Trigonal Re2MoO9 from first principles

Re2MoO9 was modelled from W2MoO9 (P-3m1; itself made from WO3 by substitution) by replacing W by Re.

We optimised the atoms and lattice with plane-wave PBEsol in VASP, keeping the symmetry. For comparison we relaxed it with the machine-learned potential PET-MAD-S 1.6.

Computing times, on virtual CPUs of a shared server
Method | k-points | One run
PBEsol (VASP) | 7×7×5 | 3.9 min on 1 CPU
r2SCAN+rVV10 (VASP) | 7×7×5 | 2.2 min on 16 CPUs
PET-MAD-S 1.6 | n/a | under 1 s on 1 CPU
One run is the wall time to compute the 12-atom cell from scratch, at fixed geometry with those k-points, plus any analysis of its bands, orbitals and charges, which differs between methods.

The density of states is a broadened average over interpolated bands, and can be 20% or more from the value at the Fermi level itself.

The crystal is trigonal, P-3m1 (No. 164), with a = 5.335 Å, c = 6.540 Å. Its sites are O 3e (0, 1/2, 0), 6i (0.1675, 0.3350, 0.332); Mo 1b (0, 0, 1/2); Re 2d (1/3, 2/3, 0.168).

Property | PBEsol | PET-MAD-S 1.6
Formation energy (eV/atom) | −1.778 | n/a
Volume per atom (Å³) | 13.43 | 13.28
Bulk modulus (GPa) | n/a | 234
Density of states within 0.4 eV of E_F (states/eV per atom) | 0.18 | n/a

It has no band gap in PBEsol, and the states at the Fermi level are mainly Re d and O p.

At 0 K, PET-MAD-S 1.6 finds it unstable, with imaginary vibration in a supercell of 48 atoms (down to 45i cm⁻¹).